Crystal record: Y2Ga4AlInN8 (Amm2)

This crystal was modelled from YGa2AlN4 (Pmm2; itself made from GaAlN2 by substitution) by replacing 50% of the Al by Sc in an ordered pattern, then replacing Sc by In.

The geometry is from r2SCAN (VASP, 520 eV cutoff) under symmetry constraints. Single-point runs followed with the hybrid HSE06 (VASP). Values from PBEsol (VASP) follow a separate relaxation.

Computing times, on virtual CPUs of a shared Intel Xeon server
Method | k-points | One run
r2SCAN (VASP) | 5×5×4 | 3.8 min on 6 CPUs
PBEsol (VASP) | 5×5×4 | 4.3 min on 2 CPUs
LAK (VASP) | 5×5×4 | 11 min on 2 CPUs
TASK (VASP) | 5×5×4 | 30 min on 2 CPUs
r2SCAN50 (VASP) | 3×3×2 | 13 min on 16 CPUs
HSE06 (VASP) | 3×3×2 | 12 min on 16 CPUs
One run is the wall time to compute the 16-atom cell from scratch, at fixed geometry with those k-points, plus any analysis of its bands, orbitals and charges, which differs between methods.

Optical values are for the mean permittivity over polarisations, from direct transitions, broadened by 0.1 eV or more, and lack excitons, local fields and phonons. They have a k-mesh of their own (8×8×6), which can leave them a few per cent off. For HSE06 they come from the transitions of r2SCAN, all moved by the difference between the direct gaps, which can jump by a few tenths of an eV where that gap changes its k-point or its bands. The onset of absorption is not the band gap. In tests on known crystals, it was typically 23% too low in PBEsol and 8% too low in r2SCAN, but 9% too high with the hybrid HSE06. In tests on transparent crystals, the index at 589 nm was typically 11% too high in PBEsol and 6% too high in r2SCAN, and 3 or 4% off with the hybrid HSE06.

The crystal is orthorhombic (Amm2). Its primitive cell in extended XYZ format, in Å:
16
Lattice="4.6618 0 3.3591 4.6618 0 -3.3591 0 6.7931 0" pbc="T T T"
N 8.132 0 0.159
N 3.47 0 -0.159
N 5.684 1.637 -1.68
N 5.752 1.486 1.68
N 8.419 3.397 0.005
N 3.757 3.397 -0.005
N 5.684 5.156 -1.68
N 5.752 5.307 1.68
In 2.35 0 1.68
Al 6.936 0 1.68
Ga 4.664 1.611 -3.345
Ga 4.664 1.611 -0.014
Ga 4.664 5.182 -3.345
Ga 4.664 5.182 -0.014
Y 2.348 3.397 1.68
Y 6.973 3.397 1.68

Property | r2SCAN | HSE06 | PBEsol
Band gap (eV) | 1.64 | 2.42 | 1.22
Formation energy (eV/atom) | −0.861 | n/a | −0.772
Volume per atom (Å³) | 13.30 | n/a | 13.18
Onset of strong absorption (10 per μm), in eV | 3.29 | 3.72 | 2.92
Reflectance at 589 nm (%) | 22.2 | 18.0 | 23.4

In r2SCAN the gap is indirect; the valence edge is mainly N p; the conduction edge is mainly N s and Ga s. r2SCAN50 typically makes a semiconductor's gap 2.2 eV too wide. The hybrid r2SCAN50 in the program VASP disagrees on the band gap, giving 5.15 eV.

At 0 K, the machine-learned potential PET-OMat-S finds no imaginary vibration at the zone centre.